Relaxed structures: Te2Se

Biaxial strain was applied to Te2Se in the (0001) plane. Positive strain is tensile. The atoms and the rest of the lattice relaxed, so that the only stress is the imposed one.

Te2Se (R3m), relaxed in r2SCAN+D3(BJ) (VASP):
{"group": "R3m", "cell": {"a": 4.063, "c": 19.402}, "sites": [["Se", "3a", 0, 0, 0.5113], ["Te", "3a", 0, 0, 0.762], ["Te", "3a", 0, 0, 0.9988]]}

Te2Se (R3m), relaxed in r2SCAN+rVV10 (VASP):
{"group": "R3m", "cell": {"a": 4.07, "c": 19.459}, "sites": [["Se", "3a", 0, 0, 0.4888], ["Te", "3a", 0, 0, 0.0011], ["Te", "3a", 0, 0, 0.238]]}

Te2Se (R3m), -2.4% biaxial strain in the (0001) plane, relaxed in r2SCAN+D3(BJ) (VASP):
{"group": "R3m", "cell": {"a": 3.966, "c": 19.76}, "sites": [["Se", "3a", 0, 0, 0.5121], ["Te", "3a", 0, 0, 0.7618], ["Te", "3a", 0, 0, 0.9983]]}

Te2Se (R3m), -2.4% biaxial strain in the (0001) plane, relaxed in r2SCAN+rVV10 (VASP):
{"group": "R3m", "cell": {"a": 3.973, "c": 19.835}, "sites": [["Se", "3a", 0, 0, 0.5119], ["Te", "3a", 0, 0, 0.7618], ["Te", "3a", 0, 0, 0.9985]]}

Te2Se (R3m), -1.2% biaxial strain in the (0001) plane, relaxed in r2SCAN+D3(BJ) (VASP):
{"group": "R3m", "cell": {"a": 4.014, "c": 19.584}, "sites": [["Se", "3a", 0, 0, 0.5117], ["Te", "3a", 0, 0, 0.7619], ["Te", "3a", 0, 0, 0.9986]]}

Te2Se (R3m), -1.2% biaxial strain in the (0001) plane, relaxed in r2SCAN+rVV10 (VASP):
{"group": "R3m", "cell": {"a": 4.021, "c": 19.653}, "sites": [["Se", "3a", 0, 0, 0.5115], ["Te", "3a", 0, 0, 0.7619], ["Te", "3a", 0, 0, 0.9987]]}

Te2Se (R3m), +1.2% biaxial strain in the (0001) plane, relaxed in r2SCAN+D3(BJ) (VASP):
{"group": "R3m", "cell": {"a": 4.112, "c": 19.198}, "sites": [["Se", "3a", 0, 0, 0.5111], ["Te", "3a", 0, 0, 0.7621], ["Te", "3a", 0, 0, 0.999]]}

Te2Se (R3m), +1.2% biaxial strain in the (0001) plane, relaxed in r2SCAN+rVV10 (VASP):
{"group": "R3m", "cell": {"a": 4.119, "c": 19.248}, "sites": [["Se", "3a", 0, 0, 0.489], ["Te", "3a", 0, 0, 0.001], ["Te", "3a", 0, 0, 0.2378]]}

Te2Se (R3m), +2.4% biaxial strain in the (0001) plane, relaxed in r2SCAN+D3(BJ) (VASP):
{"group": "R3m", "cell": {"a": 4.161, "c": 18.977}, "sites": [["Se", "3a", 0, 0, 0.5109], ["Te", "3a", 0, 0, 0.7623], ["Te", "3a", 0, 0, 0.9991]]}

Te2Se (R3m), +2.4% biaxial strain in the (0001) plane, relaxed in r2SCAN+rVV10 (VASP):
{"group": "R3m", "cell": {"a": 4.168, "c": 19.02}, "sites": [["Se", "3a", 0, 0, 0.4892], ["Te", "3a", 0, 0, 0.0009], ["Te", "3a", 0, 0, 0.2377]]}

Te2Se (R3m), +2.4% biaxial strain in the (0001) plane, other dimensions held, relaxed in r2SCAN+D3(BJ) (VASP):
{"group": "R3m", "cell": {"a": 4.161, "c": 19.403}, "sites": [["Se", "3a", 0, 0, 0.5092], ["Te", "3a", 0, 0, 0.0008], ["Te", "3a", 0, 0, 0.7622]]}

Te2Se (R3m), +2.4% biaxial strain in the (0001) plane, other dimensions held, relaxed in r2SCAN+rVV10 (VASP):
{"group": "R3m", "cell": {"a": 4.168, "c": 19.454}, "sites": [["Se", "3a", 0, 0, 0.4909], ["Te", "3a", 0, 0, 0.2378], ["Te", "3a", 0, 0, 0.9991]]}
